Relaxed structures: PbCd2ZnSe4

In PbCd2ZnSe4, every Cd atom was replaced by Be, Mg or Hg. Each began in the structure of PbCd2ZnSe4, and the atoms and the lattice relaxed within its symmetry.

PbCd2ZnSe4 (Pm), relaxed in r2SCAN (VASP):
{"group": "Pm", "cell": {"a": 6.971, "b": 4.25, "c": 7.944, "beta": 93.19}, "sites": [["Cd", "1a", 0.0063, 0, 0.8229], ["Cd", "1b", 0.9994, 0.5, 0.3539], ["Pb", "1a", 0.5011, 0, 0.155], ["Se", "1a", 0.0813, 0, 0.1661], ["Se", "1a", 0.6291, 0, 0.7882], ["Se", "1b", 0.1534, 0.5, 0.6707], ["Se", "1b", 0.6179, 0.5, 0.3779], ["Zn", "1b", 0.5081, 0.5, 0.6653]]}

PbCd2ZnSe4 (Pm), relaxed in PBEsol (GPAW):
{"group": "Pm", "cell": {"a": 6.913, "b": 4.218, "c": 7.844, "beta": 93.1}, "sites": [["Cd", "1a", 0.0062, 0, 0.8222], ["Cd", "1b", 0, 0.5, 0.3524], ["Pb", "1a", 0.501, 0, 0.1552], ["Se", "1a", 0.0805, 0, 0.1651], ["Se", "1a", 0.6292, 0, 0.7901], ["Se", "1b", 0.1519, 0.5, 0.6702], ["Se", "1b", 0.6204, 0.5, 0.3784], ["Zn", "1b", 0.5074, 0.5, 0.6664]]}

PbCd2ZnSe4 (Pm), relaxed in optB88-vdW (SIESTA):
{"group": "Pm", "cell": {"a": 7.088, "b": 4.309, "c": 7.97, "beta": 93.1}, "sites": [["Cd", "1a", 0.0051, 0, 0.8212], ["Cd", "1b", 0.0004, 0.5, 0.352], ["Pb", "1a", 0.4984, 0, 0.1548], ["Se", "1a", 0.0803, 0, 0.1649], ["Se", "1a", 0.6291, 0, 0.7935], ["Se", "1b", 0.1527, 0.5, 0.6708], ["Se", "1b", 0.6224, 0.5, 0.3764], ["Zn", "1b", 0.5081, 0.5, 0.6664]]}

PbBe2ZnSe4 (Pm), relaxed in r2SCAN (VASP):
{"group": "Pm", "cell": {"a": 6.821, "b": 3.849, "c": 6.901, "beta": 97.36}, "sites": [["Be", "1a", 0.8508, 0, 0.0148], ["Be", "1b", 0.3584, 0.5, 0.9825], ["Pb", "1a", 0.1023, 0, 0.4624], ["Se", "1a", 0.2067, 0, 0.0561], ["Se", "1a", 0.7848, 0, 0.6928], ["Se", "1b", 0.3457, 0.5, 0.6505], ["Se", "1b", 0.6983, 0.5, 0.1364], ["Zn", "1b", 0.653, 0.5, 0.5011]]}

PbBe2ZnSe4 (Pm), relaxed in PBEsol (GPAW):
{"group": "Pm", "cell": {"a": 6.734, "b": 3.824, "c": 6.843, "beta": 97.69}, "sites": [["Be", "1a", 0.8557, 0, 0.02], ["Be", "1b", 0.3617, 0.5, 0.9816], ["Pb", "1a", 0.0952, 0, 0.4599], ["Se", "1a", 0.21, 0, 0.0571], ["Se", "1a", 0.781, 0, 0.6954], ["Se", "1b", 0.3433, 0.5, 0.6477], ["Se", "1b", 0.7001, 0.5, 0.1363], ["Zn", "1b", 0.653, 0.5, 0.4986]]}

PbMg2ZnSe4 (Pm), relaxed in r2SCAN (VASP):
{"group": "Pm", "cell": {"a": 6.961, "b": 4.185, "c": 7.688, "beta": 93.57}, "sites": [["Mg", "1a", 0.0122, 0, 0.8296], ["Mg", "1b", 0.9969, 0.5, 0.3549], ["Pb", "1a", 0.4927, 0, 0.1459], ["Se", "1a", 0.0668, 0, 0.1725], ["Se", "1a", 0.6461, 0, 0.784], ["Se", "1b", 0.1498, 0.5, 0.6767], ["Se", "1b", 0.6267, 0.5, 0.3716], ["Zn", "1b", 0.5055, 0.5, 0.6649]]}

PbMg2ZnSe4 (Pm), relaxed in PBEsol (GPAW):
{"group": "Pm", "cell": {"a": 6.832, "b": 4.18, "c": 7.746, "beta": 92.68}, "sites": [["Mg", "1a", 0.0108, 0, 0.8259], ["Mg", "1b", 0.0018, 0.5, 0.3508], ["Pb", "1a", 0.5021, 0, 0.1528], ["Se", "1a", 0.0704, 0, 0.1655], ["Se", "1a", 0.6373, 0, 0.7882], ["Se", "1b", 0.1445, 0.5, 0.6705], ["Se", "1b", 0.6269, 0.5, 0.3781], ["Zn", "1b", 0.5027, 0.5, 0.668]]}

PbHg2ZnSe4 (Pm), relaxed in r2SCAN (VASP):
{"group": "Pm", "cell": {"a": 6.966, "b": 4.249, "c": 8.081, "beta": 94.45}, "sites": [["Hg", "1a", 0.9961, 0, 0.8067], ["Hg", "1b", 0.0096, 0.5, 0.3519], ["Pb", "1a", 0.4992, 0, 0.1641], ["Se", "1a", 0.0795, 0, 0.1627], ["Se", "1a", 0.6215, 0, 0.7965], ["Se", "1b", 0.1579, 0.5, 0.669], ["Se", "1b", 0.6181, 0.5, 0.3843], ["Zn", "1b", 0.5146, 0.5, 0.6649]]}

PbHg2ZnSe4 (Pm), relaxed in PBEsol (GPAW):
{"group": "Pm", "cell": {"a": 6.872, "b": 4.238, "c": 7.995, "beta": 93.39}, "sites": [["Hg", "1a", 0.9997, 0, 0.8167], ["Hg", "1b", 0.0071, 0.5, 0.3513], ["Pb", "1a", 0.5065, 0, 0.1612], ["Se", "1a", 0.0847, 0, 0.1612], ["Se", "1a", 0.6184, 0, 0.794], ["Se", "1b", 0.1523, 0.5, 0.6679], ["Se", "1b", 0.6177, 0.5, 0.3824], ["Zn", "1b", 0.5102, 0.5, 0.6653]]}

PbHg2ZnSe4 (Pm), relaxed in optB88-vdW (SIESTA):
{"group": "Pm", "cell": {"a": 7.128, "b": 4.29, "c": 8.073, "beta": 94.52}, "sites": [["Hg", "1a", 0.9993, 0, 0.8108], ["Hg", "1b", 0.009, 0.5, 0.3523], ["Pb", "1a", 0.4905, 0, 0.1605], ["Se", "1a", 0.0736, 0, 0.1596], ["Se", "1a", 0.625, 0, 0.802], ["Se", "1b", 0.1597, 0.5, 0.67], ["Se", "1b", 0.6242, 0.5, 0.3802], ["Zn", "1b", 0.5153, 0.5, 0.6645]]}

PbMg2ZnSe4 (Pm), held on the lattice of PbCd2ZnSe4, relaxed in r2SCAN (VASP):
{"group": "Pm", "cell": {"a": 6.97, "b": 4.252, "c": 7.944, "beta": 93.21}, "sites": [["Mg", "1a", 0.0085, 0, 0.8236], ["Mg", "1b", 0.0001, 0.5, 0.3495], ["Pb", "1a", 0.5024, 0, 0.1561], ["Se", "1a", 0.0719, 0, 0.1667], ["Se", "1a", 0.6376, 0, 0.7889], ["Se", "1b", 0.144, 0.5, 0.6696], ["Se", "1b", 0.6283, 0.5, 0.3787], ["Zn", "1b", 0.5038, 0.5, 0.6669]]}

PbMg2ZnSe4 (Pm), held on the lattice of PbCd2ZnSe4, relaxed in PBEsol (GPAW):
{"group": "Pm", "cell": {"a": 6.91, "b": 4.222, "c": 7.847, "beta": 93.04}, "sites": [["Mg", "1a", 0.0091, 0, 0.8238], ["Mg", "1b", 0.0013, 0.5, 0.3493], ["Pb", "1a", 0.5025, 0, 0.1557], ["Se", "1a", 0.0729, 0, 0.1651], ["Se", "1a", 0.6353, 0, 0.79], ["Se", "1b", 0.1449, 0.5, 0.6693], ["Se", "1b", 0.6276, 0.5, 0.3792], ["Zn", "1b", 0.5031, 0.5, 0.6676]]}
